Relaxed structures: GeSi3C3Sn

One point defect at a time was put into GeSi3C3Sn: Sn vacancy (site 1 of 2); Ge interstitial; H interstitial. The perfect cell has 48 atoms. Its lattice was held, and the atoms relaxed.

GeSi3C3Sn (P3m1), relaxed in r2SCAN:
{"group": "P3m1", "cell": {"a": 3.382, "c": 22.744}, "sites": [["C", "1a", 0, 0, 0.2675], ["C", "1a", 0, 0, 0.5081], ["C", "1a", 0, 0, 0.7481], ["C", "1b", "1/3", "2/3", 0.6149], ["C", "1c", "2/3", "1/3", 0.3748], ["C", "1c", "2/3", "1/3", 0.856], ["Ge", "1a", 0, 0, 0.9846], ["Ge", "1b", "1/3", "2/3", 0.1355], ["Si", "1a", 0, 0, 0.1845], ["Si", "1a", 0, 0, 0.8801], ["Si", "1b", "1/3", "2/3", 0.0334], ["Si", "1b", "1/3", "2/3", 0.533], ["Si", "1c", "2/3", "1/3", 0.2933], ["Si", "1c", "2/3", "1/3", 0.7721], ["Sn", "1a", 0, 0, 0.4112], ["Sn", "1a", 0, 0, 0.6508]]}

GeSi3C3Sn (P3m1), relaxed in PBEsol:
{"group": "P3m1", "cell": {"a": 3.337, "c": 23.01}, "sites": [["C", "1a", 0, 0, 0.2698], ["C", "1a", 0, 0, 0.5085], ["C", "1a", 0, 0, 0.747], ["C", "1b", "1/3", "2/3", 0.6142], ["C", "1c", "2/3", "1/3", 0.3757], ["C", "1c", "2/3", "1/3", 0.8539], ["Ge", "1a", 0, 0, 0.9819], ["Ge", "1b", "1/3", "2/3", 0.1352], ["Si", "1a", 0, 0, 0.1877], ["Si", "1a", 0, 0, 0.8772], ["Si", "1b", "1/3", "2/3", 0.0345], ["Si", "1b", "1/3", "2/3", 0.5332], ["Si", "1c", "2/3", "1/3", 0.295], ["Si", "1c", "2/3", "1/3", 0.7706], ["Sn", "1a", 0, 0, 0.4128], ["Sn", "1a", 0, 0, 0.6507]]}

A neutral Sn vacancy (site 1 of 2) in GeSi3C3Sn (P3m1), 48-atom cell, relaxed in r2SCAN:
{"group": "P31m", "cell": {"a": 5.858, "c": 22.744}, "sites": [["C", "1a", 0, 0, 0.2303], ["C", "1a", 0, 0, 0.4919], ["C", "1a", 0, 0, 0.7318], ["C", "2b", "1/3", "2/3", 0.2524], ["C", "2b", "1/3", "2/3", 0.4922], ["C", "2b", "1/3", "2/3", 0.7326], ["C", "3c", 0, 0.3336, 0.6251], ["C", "3c", 0, 0.351, 0.1432], ["C", "3c", 0, 0.6659, 0.3854], ["Ge", "1a", 0, 0, 0.027], ["Ge", "2b", "1/3", "2/3", 0.014], ["Ge", "3c", 0, 0.6685, 0.8647], ["Si", "1a", 0, 0, 0.1433], ["Si", "1a", 0, 0, 0.8138], ["Si", "2b", "1/3", "2/3", 0.1199], ["Si", "2b", "1/3", "2/3", 0.815], ["Si", "3c", 0, 0.3335, 0.7056], ["Si", "3c", 0, 0.34, 0.228], ["Si", "3c", 0, 0.6694, 0.4657], ["Si", "3c", 0, 0.6854, 0.9672], ["Sn", "1a", 0, 0, 0.5878], ["Sn", "2b", "1/3", "2/3", 0.3493], ["Sn", "2b", "1/3", "2/3", 0.5876]]}

A neutral Ge interstitial in GeSi3C3Sn (P3m1), 48-atom cell, relaxed in r2SCAN (doubtful: the cells may differ in a second way, such as a distortion that only some of them made, so their differences needn't come from the stated change):
49
Lattice="5.0732 2.929 0 5.0732 -2.929 0 0 0 -22.744" pbc="T T T"
Ge 1.63 0.023 -22.547
Ge 9.251 0.121 -22.175
Ge 6.724 0.435 -22.033
Ge 4.053 0.505 -21.931
Si 10.02 0.016 -19.837
Si 3.368 0.006 -19.744
Si 6.707 -0.025 -19.741
C 6.701 1.968 -19.288
C 5.028 -1.007 -19.229
C 8.382 -0.985 -19.21
Si 5.035 -1.024 -17.37
Si 3.335 1.923 -17.362
Si 6.71 1.936 -17.4
C 3.341 -0.045 -16.856
C 6.719 -0.03 -16.852
C 5.032 2.886 -16.843
Sn 3.381 -0.102 -14.693
Sn 6.762 -0.094 -14.691
Sn 5.075 2.828 -14.685
C 1.695 0.877 -13.934
C 5.072 0.874 -13.932
C 8.457 0.873 -13.931
Si 1.708 0.857 -12.097
Si 5.089 0.853 -12.098
Si 8.472 0.855 -12.096
C 3.409 -0.13 -11.571
C 6.781 -0.129 -11.569
C 5.097 2.802 -11.571
Sn 3.46 -0.187 -9.414
Sn 6.822 -0.184 -9.409
Sn 5.143 2.747 -9.412
C 3.445 1.768 -8.672
C 6.844 1.772 -8.663
C 5.144 -1.173 -8.619
Si 5.159 -1.199 -6.776
Si 3.468 1.75 -6.842
Si 6.857 1.751 -6.829
C 3.479 -0.191 -6.261
C 6.879 -0.195 -6.287
C 5.148 2.653 -6.279
Si 5.214 2.046 -4.466
Si 3.68 0.126 -4.412
Si 6.714 0.143 -4.448
Ge 1.591 0.845 -3.476
Ge 3.721 -2.08 -3.302
Ge 6.528 1.646 -1.927
Si 3.949 1.748 -1.692
Si 6.569 -0.9 -1.328
Si 4.19 -0.663 -1.293

A neutral Ge interstitial in GeSi3C3Sn (P3m1), 48-atom cell, relaxed in PBEsol (doubtful: the cells may differ in a second way, such as a distortion that only some of them made, so their differences needn't come from the stated change):
49
Lattice="5.0048 2.8895 0 5.0048 -2.8895 0 0 0 -23.0099" pbc="T T T"
Ge 1.56 0.061 -22.783
Ge 9.06 0.202 -22.412
Ge 6.544 0.414 -22.267
Ge 3.961 0.516 -22.16
Si 9.871 0.014 -20.054
Si 3.295 -0.001 -19.958
Si 6.59 -0.025 -19.957
C 6.586 1.94 -19.502
C 4.937 -0.993 -19.433
C 8.251 -0.97 -19.424
Si 4.95 -1.007 -17.566
Si 8.28 -0.989 -17.563
Si 6.603 1.911 -17.599
C 3.28 -0.04 -17.05
C 6.614 -0.026 -17.046
C 4.949 2.85 -17.035
Sn 3.335 -0.099 -14.881
Sn 6.672 -0.091 -14.88
Sn 5.007 2.791 -14.873
C 1.673 0.867 -14.087
C 5.005 0.862 -14.085
C 8.344 0.863 -14.084
Si 1.692 0.845 -12.243
Si 5.027 0.842 -12.243
Si 8.365 0.844 -12.242
C 3.37 -0.127 -11.712
C 6.699 -0.126 -11.71
C 5.035 2.764 -11.709
Sn 3.438 -0.186 -9.551
Sn 6.756 -0.185 -9.547
Sn 5.097 2.707 -9.545
C 3.422 1.74 -8.766
C 6.777 1.744 -8.764
C 5.1 -1.156 -8.725
Si 5.123 -1.186 -6.876
Si 3.447 1.722 -6.927
Si 6.8 1.724 -6.924
C 6.806 -0.197 -6.367
C 5.117 2.633 -6.381
C 3.465 -0.201 -6.348
Si 5.175 2.054 -4.571
Si 3.708 0.089 -4.489
Si 6.631 0.13 -4.513
Ge 1.641 0.814 -3.495
Ge 3.72 -2.126 -3.351
Ge 6.459 1.617 -1.934
Si 3.874 1.743 -1.657
Si 6.437 -0.889 -1.349
Si 4.036 -0.676 -1.298

A neutral H interstitial in GeSi3C3Sn (P3m1), 48-atom cell, relaxed in r2SCAN (doubtful: the cells may differ in a second way, such as a distortion that only some of them made, so their differences needn't come from the stated change):
49
Lattice="5.0732 2.929 0 5.0732 -2.929 0 0 0 -22.744" pbc="T T T"
Ge 6.792 0.28 -22.269
Ge 3.449 0.323 -22.18
Ge 5.149 2.188 -22.136
Si 3.356 -0.022 -19.861
Si 6.815 -0.026 -19.899
Si 5.085 2.896 -19.875
C 5.087 -0.992 -19.372
C 3.392 1.937 -19.305
C 6.778 1.928 -19.31
Si 5.089 -0.97 -17.465
Si 1.702 -0.976 -17.438
Si 8.466 -0.969 -17.436
C 5.087 -2.912 -16.905
C 3.398 0.01 -16.905
C 6.774 0.01 -16.899
Sn 5.089 -2.861 -14.722
Sn 3.4 0.063 -14.722
Sn 6.777 0.063 -14.718
C 3.396 -1.885 -13.938
C 6.781 -1.887 -13.938
C 5.088 1.046 -13.94
Si 3.398 -1.866 -12.089
Si 6.781 -1.866 -12.089
Si 5.089 1.065 -12.091
C 5.088 -2.837 -11.545
C 3.4 0.097 -11.546
C 6.781 0.095 -11.546
Sn 5.089 -2.787 -9.365
Sn 6.785 0.149 -9.365
Sn 3.403 0.155 -9.366
C 1.717 -0.82 -8.585
C 5.091 -0.831 -8.594
C 8.468 -0.821 -8.561
Si 1.709 -0.8 -6.737
Si 5.092 -0.809 -6.749
Si 8.464 -0.794 -6.705
C 5.1 -2.743 -6.178
C 3.423 0.175 -6.172
C 6.751 0.189 -6.179
Si 6.263 0.512 -4.354
Si 3.805 0.248 -4.308
Si 5.244 2.778 -4.308
Ge 3.335 -1.884 -3.326
Ge 6.941 -1.633 -3.31
Ge 4.781 1.235 -2.083
H 6.559 1.992 -1.787
Si 8.647 0.282 -1.054
Si 1.713 0.474 -1.043
Si 5.058 -0.816 -0.783

A neutral H interstitial in GeSi3C3Sn (P3m1), 48-atom cell, relaxed in PBEsol (doubtful: the cells may differ in a second way, such as a distortion that only some of them made, so their differences needn't come from the stated change):
49
Lattice="5.0048 2.8895 0 5.0048 -2.8895 0 0 0 -23.0099" pbc="T T T"
Ge 6.707 0.186 -22.503
Ge 3.393 0.24 -22.383
Ge 5.093 2.119 -22.379
Si 6.725 -0.06 -20.1
Si 5.025 2.827 -20.087
Si 3.321 -0.053 -20.046
C 5.026 -1.009 -19.569
C 3.356 1.88 -19.506
C 6.689 1.868 -19.511
Si 5.025 -0.98 -17.652
Si 3.353 1.913 -17.625
Si 6.686 1.903 -17.628
C 0.017 -0.004 -17.09
C 3.354 -0.011 -17.093
C 6.687 -0.011 -17.085
Sn 5.018 -2.819 -14.903
Sn 3.351 0.066 -14.904
Sn 6.684 0.065 -14.9
C 3.349 -1.855 -14.089
C 6.687 -1.857 -14.088
C 5.017 1.036 -14.09
Si 3.348 -1.826 -12.232
Si 6.685 -1.827 -12.232
Si 5.016 1.064 -12.234
C 5.015 -2.783 -11.685
C 3.348 0.111 -11.686
C 6.684 0.109 -11.687
Sn 5.011 -2.707 -9.5
Sn 3.347 0.194 -9.503
Sn 6.683 0.189 -9.503
C 1.684 -0.768 -8.688
C 5.013 -0.775 -8.697
C 8.344 -0.768 -8.669
Si 1.679 -0.731 -6.832
Si 5.013 -0.746 -6.845
Si 8.338 -0.726 -6.808
C 5.017 -2.641 -6.283
C 3.354 0.226 -6.273
C 6.658 0.236 -6.27
Si 3.773 0.408 -4.419
Si 6.179 0.571 -4.441
Si 5.112 2.761 -4.416
Ge 3.3 -1.758 -3.328
Ge 6.82 -1.559 -3.312
Ge 4.814 1.108 -2.107
H 6.589 1.851 -1.815
Si 8.489 0.1 -1.121
Si 1.718 0.413 -1.046
Si 4.941 -0.92 -0.77
